Crystal record: ZrTa3Si4 (Pmmm)

ZrTa3Si4 was derived from HfTi3Si4 (Pmm2; itself made from TiSi by substitution) by replacing Hf by Nb, then replacing Ti by Ta, then replacing Nb by Zr.

Method
r2SCAN: meta-GGA DFT (our DFT code), gave the structure
PBEsol: plane-wave DFT (VASP), relaxed for itself
PET-OMat-S: machine-learned potential, relaxed for itself

Computing times, on virtual CPUs of a shared Intel Xeon (Granite Rapids) server
Method | k-points | One run
r2SCAN (our DFT code) | 10×10×4 | 4.4 min on 1 CPU
r2SCAN (VASP) | 10×10×4 | not given
PBEsol (VASP) | 10×10×4 | not given
LAK (VASP) | 10×10×4 | not given
PET-OMat-S | n/a | under 1 s on 1 CPU
One run is the wall time to compute the 8-atom cell from scratch, at fixed geometry with those k-points, plus any analysis of its bands, orbitals and charges, which differs between methods.

A machine-learned potential finds that this structure, once disturbed, distorts and gains at least 55 meV per atom. The density of states is a broadened average over interpolated bands, and can be 20% or more from the value at the Fermi level itself.

Properties
Property | Method and value
Formation energy (eV/atom) | r2SCAN gives −0.284, PBEsol gives −0.365, PET-OMat-S gives −0.283
Volume per atom (Å³) | r2SCAN gives 16.24, PBEsol gives 15.98, PET-OMat-S gives 16.43
Bulk modulus (GPa) | PET-OMat-S gives 155
Density of states at E_F (states/eV per atom) | r2SCAN gives 0.35, PBEsol gives 0.39

It has no band gap in r2SCAN.

Stability
At 0 K, PET-OMat-S finds it unstable, with imaginary vibration at the zone centre (down to 95i cm⁻¹).

Structure
The crystal is orthorhombic (Pmmm). Its primitive cell in JSON:
{"lattice_angstrom": [[3.5969, 0.0, 0.0], [0.0, 3.7936, 0.0], [0.0, 0.0, 9.5199]], "species": ["Si", "Si", "Si", "Si", "Ta", "Ta", "Ta", "Zr"], "fractional": [[0.0, 0.5, 0.2599], [0.5, 0.5, 0.0254], [0.0, 0.5, 0.7909], [0.5, 0.5, 0.5254], [0.5, 0.0, 0.2882], [0.0, 0.0, 0.5254], [0.5, 0.0, 0.7626], [0.0, 0.0, 0.0254]]}